Relaxed structures: BaAuZn2Ga

In BaAuZn2Ga, a fraction x of the Ba atoms was replaced by Sr. Every composition used one cell of 15 atoms with 3 of these sites, and the atoms and the lattice relaxed.

BaAuZn2Ga (Fmm2), relaxed in r2SCAN:
{"group": "Fmm2", "cell": {"a": 6.414, "b": 6.534, "c": 10.604}, "sites": [["Au", "4a", 0, 0, 0.3742], ["Ba", "4a", 0, 0, 0.9982], ["Ga", "4a", 0, 0, 0.628], ["Zn", "8b", 0.25, 0.25, 0.2426]]}

BaAuZn2Ga (Fmm2), relaxed in PBEsol:
{"group": "Fmm2", "cell": {"a": 6.373, "b": 6.484, "c": 10.416}, "sites": [["Au", "4a", 0, 0, 0.3743], ["Ba", "4a", 0, 0, 0.9982], ["Ga", "4a", 0, 0, 0.6257], ["Zn", "8b", 0.25, 0.25, 0.2436]]}

BaAuZn2Ga (Fmm2), relaxed in r2SCAN+D4:
{"group": "Fmm2", "cell": {"a": 6.404, "b": 6.485, "c": 10.561}, "sites": [["Au", "4a", 0, 0, 0.3746], ["Ba", "4a", 0, 0, 0.9981], ["Ga", "4a", 0, 0, 0.628], ["Zn", "8b", 0.25, 0.25, 0.2424]]}

Ba2SrAu3Zn6Ga3 (Fmm2), relaxed in PBEsol:
{"group": "Fmm2", "cell": {"a": 6.33, "b": 19.096, "c": 10.48}, "sites": [["Au", "4a", 0, 0, 0.3752], ["Au", "8c", 0, 0.1643, 0.8766], ["Ba", "8c", 0, 0.1667, 0.4974], ["Ga", "4a", 0, 0, 0.618], ["Ga", "8c", 0, 0.1641, 0.1268], ["Sr", "4a", 0, 0, 0.9985], ["Zn", "8b", 0.25, 0.25, 0.2447], ["Zn", "16e", 0.2459, 0.0802, 0.7434]]}

Ba2SrAu3Zn6Ga3 (Fmm2), relaxed in r2SCAN+D4:
{"group": "Fmm2", "cell": {"a": 6.357, "b": 19.145, "c": 10.575}, "sites": [["Au", "4a", 0, 0, 0.6226], ["Au", "8c", 0, 0.1639, 0.1241], ["Ba", "8c", 0, 0.1668, 0.5025], ["Ga", "4a", 0, 0, 0.3794], ["Ga", "8c", 0, 0.164, 0.8713], ["Sr", "4a", 0, 0, 0.0021], ["Zn", "8b", 0.25, 0.25, 0.2569], ["Zn", "16e", 0.2478, 0.0797, 0.2574]]}

BaSr2Au3Zn6Ga3 (Fmm2), relaxed in PBEsol:
{"group": "Fmm2", "cell": {"a": 6.245, "b": 18.811, "c": 10.563}, "sites": [["Au", "4a", 0, 0, 0.2878], ["Au", "8c", 0, 0.1691, 0.7889], ["Ba", "4a", 0, 0, 0.6698], ["Ga", "4a", 0, 0, 0.0389], ["Ga", "8c", 0, 0.1689, 0.5474], ["Sr", "8c", 0, 0.1667, 0.169], ["Zn", "8b", 0.25, 0.25, 0.424], ["Zn", "16e", 0.2461, 0.0863, 0.4221]]}

SrAuZn2Ga (Fmm2), relaxed in r2SCAN:
{"group": "Fmm2", "cell": {"a": 6.229, "b": 6.239, "c": 10.662}, "sites": [["Au", "4a", 0, 0, 0.6202], ["Ga", "4a", 0, 0, 0.3778], ["Sr", "4a", 0, 0, 0.0031], ["Zn", "8b", 0.25, 0.25, 0.2567]]}

SrAuZn2Ga (Fmm2), relaxed in PBEsol:
{"group": "Fmm2", "cell": {"a": 6.166, "b": 6.177, "c": 10.63}, "sites": [["Au", "4a", 0, 0, 0.6198], ["Ga", "4a", 0, 0, 0.3796], ["Sr", "4a", 0, 0, 0.0029], ["Zn", "8b", 0.25, 0.25, 0.2561]]}
